Relaxed structures: Pt3S2Se2Te2

One point defect at a time was put into Pt3S2Se2Te2: Se vacancy (site 2 of 2); Pt-on-Te antisite (site 2 of 2). The perfect cell has 36 atoms. Its lattice was held, and the atoms relaxed.

A neutral Se vacancy (site 2 of 2) in Pt3S2Se2Te2 (P3m1), 36-atom cell, relaxed in r2SCAN+rVV10 (VASP):
{"group": "P3m1", "cell": {"a": 7.566, "c": 15.675}, "sites": [["Pt", "1b", "1/3", "2/3", 0.0055], ["Pt", "1b", "1/3", "2/3", 0.3496], ["Pt", "1b", "1/3", "2/3", 0.6393], ["Pt", "3d", 0.3315, 0.1657, 0.3519], ["Pt", "3d", 0.3335, 0.1667, 0.0025], ["Pt", "3d", 0.334, 0.167, 0.6419], ["S", "1a", 0, 0, 0.5661], ["S", "1c", "2/3", "1/3", 0.4255], ["S", "3d", 0.1616, 0.3233, 0.4187], ["S", "3d", 0.5023, 0.0047, 0.5652], ["Se", "1a", 0, 0, 0.9175], ["Se", "3d", 0.0025, 0.5012, 0.9189], ["Se", "3d", 0.5012, 0.0024, 0.2716], ["Te", "1c", "2/3", "1/3", 0.0949], ["Te", "1c", "2/3", "1/3", 0.7345], ["Te", "3d", 0.1645, 0.3291, 0.0971], ["Te", "3d", 0.1674, 0.3347, 0.7325]]}

A neutral Se vacancy (site 2 of 2) in Pt3S2Se2Te2 (P3m1), 36-atom cell, relaxed in rev-vdW-DF2 (VASP):
{"group": "P3m1", "cell": {"a": 7.656, "c": 14.929}, "sites": [["Pt", "1b", "1/3", "2/3", 0.0024], ["Pt", "1b", "1/3", "2/3", 0.3472], ["Pt", "1b", "1/3", "2/3", 0.6435], ["Pt", "3d", 0.3292, 0.1646, 0.3489], ["Pt", "3d", 0.3339, 0.167, 0.9992], ["Pt", "3d", 0.3344, 0.1672, 0.6464], ["S", "1a", 0, 0, 0.5673], ["S", "1c", "2/3", "1/3", 0.4273], ["S", "3d", 0.1607, 0.3214, 0.4188], ["S", "3d", 0.503, 0.006, 0.5662], ["Se", "1a", 0, 0, 0.9108], ["Se", "3d", 0.002, 0.501, 0.9125], ["Se", "3d", 0.5016, 0.0031, 0.2664], ["Te", "1c", "2/3", "1/3", 0.097], ["Te", "1c", "2/3", "1/3", 0.7432], ["Te", "3d", 0.1642, 0.3284, 0.0991], ["Te", "3d", 0.1672, 0.3344, 0.7408]]}

A neutral Pt-on-Te antisite (site 2 of 2) in Pt3S2Se2Te2 (P3m1), 36-atom cell, relaxed in r2SCAN+rVV10 (VASP):
{"group": "P3m1", "cell": {"a": 7.566, "c": 15.675}, "sites": [["Pt", "1a", 0, 0, 0.1049], ["Pt", "1c", "2/3", "1/3", 0.0062], ["Pt", "1c", "2/3", "1/3", 0.3393], ["Pt", "1c", "2/3", "1/3", 0.6448], ["Pt", "3d", 0.1642, 0.3284, 0.008], ["Pt", "3d", 0.1665, 0.3331, 0.3437], ["Pt", "3d", 0.1667, 0.3335, 0.6436], ["S", "1a", 0, 0, 0.4171], ["S", "1b", "1/3", "2/3", 0.5671], ["S", "3d", 0.3344, 0.1672, 0.5682], ["S", "3d", 0.5022, 0.0045, 0.4145], ["Se", "1b", "1/3", "2/3", 0.2653], ["Se", "1b", "1/3", "2/3", 0.9272], ["Se", "3d", 0.3224, 0.1612, 0.2605], ["Se", "3d", 0.3289, 0.1644, 0.9241], ["Te", "1a", 0, 0, 0.7348], ["Te", "3d", 0.0015, 0.5008, 0.7358], ["Te", "3d", 0.5005, 0.001, 0.0994]]}

A neutral Pt-on-Te antisite (site 2 of 2) in Pt3S2Se2Te2 (P3m1), 36-atom cell, relaxed in rev-vdW-DF2 (VASP):
{"group": "P3m1", "cell": {"a": 7.656, "c": 14.929}, "sites": [["Pt", "1a", 0, 0, 0.109], ["Pt", "1c", "2/3", "1/3", 0.0018], ["Pt", "1c", "2/3", "1/3", 0.3395], ["Pt", "1c", "2/3", "1/3", 0.6479], ["Pt", "3d", 0.1636, 0.3273, 0.004], ["Pt", "3d", 0.1666, 0.3332, 0.3446], ["Pt", "3d", 0.1667, 0.3335, 0.6465], ["S", "1a", 0, 0, 0.4211], ["S", "1b", "1/3", "2/3", 0.567], ["S", "3d", 0.3343, 0.1672, 0.5683], ["S", "3d", 0.5021, 0.0042, 0.4178], ["Se", "1b", "1/3", "2/3", 0.2624], ["Se", "1b", "1/3", "2/3", 0.9186], ["Se", "3d", 0.3184, 0.1592, 0.2563], ["Se", "3d", 0.3286, 0.1643, 0.9169], ["Te", "1a", 0, 0, 0.7421], ["Te", "3d", 0.002, 0.501, 0.743], ["Te", "3d", 0.5, 0, 0.0994]]}
